Pd4Pt4Si3Ge (I4mm)

This crystal was built from PdPtGe (P4/nmm) by replacing 75% of the Ge by Si in an ordered pattern.

We optimised the atoms and lattice with plane-wave PBEsol, keeping the symmetry. For comparison we relaxed it with the hybrid HSE06 and the machine-learned potential MACE-MPA-0.

Computing times, on virtual CPUs of a shared AMD EPYC server
Method | k-points | One run
PBEsol | 7×7×7 | 1.9 min on 1 CPU
r2SCAN | 7×7×7 | 89 s on 1 CPU
HSE06 | 7×7×7 | 2.1 min on 12 CPUs
MACE-MPA-0 | n/a | under 1 s on 1 CPU
One run is the wall time to compute the 12-atom cell from scratch, at fixed geometry with those k-points, plus any analysis of its bands, orbitals and charges, which differs between methods.

HSE06 tends to make a metal's bands too wide and its moments too large, so a GGA is often nearer to measurement. The density of states is a broadened average over interpolated bands, and can be 20% or more from the value at the Fermi level itself.

{"space_group": "I4mm (No. 107)", "abc_angstrom": [5.364, 5.364, 12.496], "angles": [90, 90, 90], "sites": [["Si", "4b", 0, 0.5, 0.1225], ["Si", "2a", 0, 0, 0.3754], ["Ge", "2a", 0, 0, 0.8819], ["Pd", "4b", 0, 0.5, 0.4389], ["Pd", "2a", 0, 0, 0.56], ["Pd", "2a", 0, 0, 0.0697], ["Pt", "8c", 0.2493, 0.2493, 0.2476]]}

Property | PBEsol | HSE06 | MACE-MPA-0
Formation energy (eV/atom) | −0.629 | −0.775 | −0.586
Volume per atom (Å³) | 14.98 | 15.14 | 15.53
Density of states within 0.4 eV of E_F (states/eV per atom) | 0.22 | 0.16 | n/a

It has no band gap in PBEsol. It has none in HSE06 either.

At 0 K, PBEsol finds a vibration that is very soft or unstable.